Relaxed structures: AgCuF6

In AgCuF6, every F atom was replaced by Cl or Br. Each began in the structure of AgCuF6, and the atoms and the lattice relaxed within its symmetry.

AgCuF6 (P312), spin-polarized, relaxed in HSE06 (our DFT code):
{"group": "P312", "cell": {"a": 4.886, "c": 4.631}, "sites": [["Ag", "1a", 0, 0, 0], ["Cu", "1d", "1/3", "2/3", 0.5], ["F", "6l", 0.0224, 0.3508, 0.2628]]}

AgCuF6 (P312), spin-polarized, relaxed in LDA (CP2K):
{"group": "P312", "cell": {"a": 4.777, "c": 4.648}, "sites": [["Ag", "1a", 0, 0, 0], ["Cu", "1d", "1/3", "2/3", 0.5], ["F", "6l", 0.017, 0.3492, 0.2628]]}

AgCuCl6 (P312), unstable to distortion according to a learned potential, relaxed in AM05+U (VASP):
{"group": "P312", "cell": {"a": 5.874, "c": 5.58}, "sites": [["Ag", "1a", 0, 0, 0], ["Cl", "6l", 0.0092, 0.3442, 0.2553], ["Cu", "1d", "1/3", "2/3", 0.5]]}

AgCuCl6 (P312), unstable to distortion according to a learned potential, relaxed in HSE06 (our DFT code):
{"group": "P312", "cell": {"a": 5.985, "c": 5.598}, "sites": [["Ag", "1a", 0, 0, 0], ["Cl", "6l", 0.017, 0.3468, 0.2591], ["Cu", "1d", "1/3", "2/3", 0.5]]}

AgCuCl6 (P312), unstable to distortion according to a learned potential, relaxed in LDA (CP2K):
{"group": "P312", "cell": {"a": 5.733, "c": 5.51}, "sites": [["Ag", "1a", 0, 0, 0], ["Cl", "6l", 0.3524, 0.0042, 0.2589], ["Cu", "1d", "1/3", "2/3", 0.5]]}

AgCuBr6 (P312), unstable to distortion according to a learned potential, relaxed in AM05+U (VASP) (doubtful: it relaxed to a cell whose proportions differ from the given one's by over 8%):
{"group": "P312", "cell": {"a": 5.922, "c": 6.44}, "sites": [["Ag", "1a", 0, 0, 0], ["Br", "6l", 0.3588, 0.0081, 0.2535], ["Cu", "1d", "1/3", "2/3", 0.5]]}

AgCuBr6 (P312), unstable to distortion according to a learned potential, relaxed in HSE06 (our DFT code):
{"group": "P312", "cell": {"a": 6.309, "c": 5.998}, "sites": [["Ag", "1a", 0, 0, 0], ["Br", "6l", 0.0085, 0.3481, 0.2598], ["Cu", "1d", "1/3", "2/3", 0.5]]}

AgCuBr6 (P312), unstable to distortion according to a learned potential, relaxed in LDA (CP2K):
{"group": "P312", "cell": {"a": 6.009, "c": 6.064}, "sites": [["Ag", "1a", 0, 0, 0], ["Br", "6l", 0.3582, 0.0097, 0.2574], ["Cu", "1d", "1/3", "2/3", 0.5]]}
